Relaxed structures: LuTaO4

Biaxial strain was applied to LuTaO4 in the (100) plane. Positive strain is tensile. The atoms and the rest of the lattice relaxed, so that the only stress is the imposed one.

LuTaO4 (P2/c), -2% biaxial strain in the (100) plane, relaxed in r2SCAN (VASP):
{"group": "P2/c", "cell": {"a": 5.127, "b": 5.314, "c": 5.146, "beta": 95.77}, "sites": [["Lu", "2e", 0, 0.2375, 0.75], ["O", "4g", 0.25, 0.0727, 0.0901], ["O", "4g", 0.2654, 0.44, 0.4905], ["Ta", "2f", 0.5, 0.2951, 0.25]]}

LuTaO4 (P2/c), -2% biaxial strain in the (100) plane, relaxed in PBEsol (VASP):
{"group": "P2/c", "cell": {"a": 5.117, "b": 5.279, "c": 5.126, "beta": 95.94}, "sites": [["Lu", "2e", 0, 0.2376, 0.75], ["O", "4g", 0.2494, 0.0699, 0.0897], ["O", "4g", 0.2646, 0.4419, 0.4897], ["Ta", "2f", 0.5, 0.2951, 0.25]]}

LuTaO4 (P2/c), -1% biaxial strain in the (100) plane, relaxed in r2SCAN (VASP):
{"group": "P2/c", "cell": {"a": 5.098, "b": 5.369, "c": 5.199, "beta": 95.98}, "sites": [["Lu", "2e", 0, 0.2344, 0.75], ["O", "4g", 0.249, 0.077, 0.093], ["O", "4g", 0.2656, 0.4375, 0.4934], ["Ta", "2f", 0.5, 0.2992, 0.25]]}

LuTaO4 (P2/c), -1% biaxial strain in the (100) plane, relaxed in PBEsol (VASP):
{"group": "P2/c", "cell": {"a": 5.087, "b": 5.332, "c": 5.178, "beta": 96.22}, "sites": [["Lu", "2e", 0, 0.2354, 0.75], ["O", "4g", 0.2482, 0.0741, 0.0928], ["O", "4g", 0.2646, 0.4396, 0.4921], ["Ta", "2f", 0.5, 0.2991, 0.25]]}

LuTaO4 (P2/c), +1% biaxial strain in the (100) plane, relaxed in r2SCAN (VASP):
{"group": "P2/c", "cell": {"a": 5.038, "b": 5.477, "c": 5.304, "beta": 96.14}, "sites": [["Lu", "2e", 0, 0.2272, 0.75], ["O", "4g", 0.2467, 0.0866, 0.0977], ["O", "4g", 0.2678, 0.4301, 0.5025], ["Ta", "2f", 0.5, 0.3071, 0.25]]}

LuTaO4 (P2/c), +1% biaxial strain in the (100) plane, relaxed in PBEsol (VASP):
{"group": "P2/c", "cell": {"a": 5.025, "b": 5.44, "c": 5.283, "beta": 96.46}, "sites": [["Lu", "2e", 0, 0.2293, 0.75], ["O", "4g", 0.246, 0.0831, 0.0975], ["O", "4g", 0.2658, 0.4334, 0.4992], ["Ta", "2f", 0.5, 0.3067, 0.25]]}

LuTaO4 (P2/c), +2% biaxial strain in the (100) plane, relaxed in r2SCAN (VASP):
{"group": "P2/c", "cell": {"a": 5.009, "b": 5.531, "c": 5.356, "beta": 95.97}, "sites": [["Lu", "2e", 0, 0.2207, 0.75], ["O", "4g", 0.245, 0.0931, 0.1001], ["O", "4g", 0.2712, 0.4234, 0.5113], ["Ta", "2f", 0.5, 0.312, 0.25]]}

LuTaO4 (P2/c), +2% biaxial strain in the (100) plane, relaxed in PBEsol (VASP):
{"group": "P2/c", "cell": {"a": 4.995, "b": 5.494, "c": 5.335, "beta": 96.36}, "sites": [["Lu", "2e", 0, 0.2237, 0.75], ["O", "4g", 0.2445, 0.0893, 0.0996], ["O", "4g", 0.2685, 0.4272, 0.507], ["Ta", "2f", 0.5, 0.3113, 0.25]]}

LuTaO4 (P2/c), +2% biaxial strain in the (100) plane, other dimensions held, relaxed in r2SCAN (VASP):
{"group": "P2/c", "cell": {"a": 5.069, "b": 5.531, "c": 5.356, "beta": 96.27}, "sites": [["Lu", "2e", 0, 0.2202, 0.75], ["O", "4g", 0.2444, 0.0946, 0.1016], ["O", "4g", 0.2738, 0.4219, 0.5133], ["Ta", "2f", 0.5, 0.313, 0.25]]}

LuTaO4 (P2/c), +2% biaxial strain in the (100) plane, other dimensions held, relaxed in PBEsol (VASP):
{"group": "P2/c", "cell": {"a": 5.058, "b": 5.494, "c": 5.335, "beta": 96.52}, "sites": [["Lu", "2e", 0, 0.2228, 0.75], ["O", "4g", 0.2439, 0.0911, 0.1011], ["O", "4g", 0.2714, 0.4254, 0.5096], ["Ta", "2f", 0.5, 0.3122, 0.25]]}
